Crystal record: Cd2Hg2S3Se (Amm2)

This crystal was built from Cd4S3Se (Amm2; itself made from CdS by substitution) by making a 1 + 1 superlattice of Cd and Hg (001) planes.

VASP relaxed the cell in PBE, with PBE PAW potentials (S, Se, Cd, Hg), a 450 eV cutoff, Gaussian smearing of 0.02 eV. That geometry also served for r2SCAN (VASP). A copy was also relaxed with the machine-learned potential PET-OMat-S.

Computing times, on virtual CPUs of a shared server
Method | k-points | One run
PBE (VASP) | 6×4×4 | 4.7 min on 1 CPU
r2SCAN (VASP) | 6×4×4 | 9.9 min on 1 CPU
PET-OMat-S | n/a | under 1 s on 1 CPU
One run is the wall time to compute the 8-atom cell from scratch, at fixed geometry with those k-points, plus any analysis of its bands, orbitals and charges, which differs between methods.

Spin-orbit coupling is left out of the properties listed below, though the crystal holds Hg. The formation energy's elemental references include the S8 molecule.

Band gap (eV): PBE gives 0.00, r2SCAN gives 0.31
Formation energy (eV/atom): PBE gives −0.378, PET-OMat-S gives −0.383
Volume per atom (Å³): PBE gives 27.47, PET-OMat-S gives 27.48
Bulk modulus (GPa): PET-OMat-S gives 49
Harmonic-mean electron mass (m_e): r2SCAN gives 0.049
Harmonic-mean hole mass (m_e): r2SCAN gives 0.13

It has no band gap in PBE.

At 0 K, PET-OMat-S finds no imaginary vibration in a supercell of 16 atoms.

The crystal is orthorhombic (Amm2). Its primitive cell in extended XYZ format, in Å:
8
Lattice="-4.2674 0 0 0 -4.2748 -6.0229 0 -4.2748 6.0229" pbc="T T T"
S 0 -2.126 1.528
S 0 -6.423 1.528
S -2.134 -4.275 4.503
Se -2.134 -4.275 -1.539
Hg 0 -4.275 6.021
Hg 0 -4.275 0.078
Cd -2.134 -6.35 2.975
Cd -2.134 -2.199 2.975

Cd has 3 S at 2.58 and 1 Se at 2.67 Å.